Relaxed structures: ScS

In ScS, every S atom was replaced by N or As. Each began in the structure of ScS, and the atoms and the lattice relaxed within its symmetry.

ScS (Fm-3m), relaxed in SCAN (GPAW):
{"group": "Fm-3m", "cell": {"a": 5.208}, "sites": [["S", "4a", 0, 0, 0], ["Sc", "4b", 0, 0, 0.5]]}

ScS (Fm-3m), relaxed in PW91 (SIESTA):
{"group": "Fm-3m", "cell": {"a": 5.223}, "sites": [["S", "4a", 0, 0, 0], ["Sc", "4b", 0, 0, 0.5]]}

ScN (Fm-3m), relaxed in SCAN (GPAW):
{"group": "Fm-3m", "cell": {"a": 4.493}, "sites": [["N", "4a", 0, 0, 0], ["Sc", "4b", 0, 0, 0.5]]}

ScAs (Fm-3m), relaxed in PBE (VASP):
{"group": "Fm-3m", "cell": {"a": 5.489}, "sites": [["As", "4a", 0, 0, 0], ["Sc", "4b", 0, 0, 0.5]]}

ScAs (Fm-3m), relaxed in SCAN (GPAW):
{"group": "Fm-3m", "cell": {"a": 5.468}, "sites": [["As", "4a", 0, 0, 0], ["Sc", "4b", 0, 0, 0.5]]}

ScAs (Fm-3m), relaxed in PW91 (SIESTA):
{"group": "Fm-3m", "cell": {"a": 5.491}, "sites": [["As", "4a", 0, 0, 0], ["Sc", "4b", 0, 0, 0.5]]}

ScAs (Fm-3m), held on the lattice of ScS, relaxed in PBE (VASP):
{"group": "Fm-3m", "cell": {"a": 5.221}, "sites": [["As", "4a", 0, 0, 0], ["Sc", "4b", 0, 0, 0.5]]}

ScAs (Fm-3m), held on the lattice of ScS, relaxed in SCAN (GPAW):
{"group": "Fm-3m", "cell": {"a": 5.208}, "sites": [["As", "4a", 0, 0, 0], ["Sc", "4b", 0, 0, 0.5]]}

ScAs (Fm-3m), held on the lattice of ScS, relaxed in PW91 (SIESTA):
{"group": "Fm-3m", "cell": {"a": 5.223}, "sites": [["As", "4a", 0, 0, 0], ["Sc", "4b", 0, 0, 0.5]]}
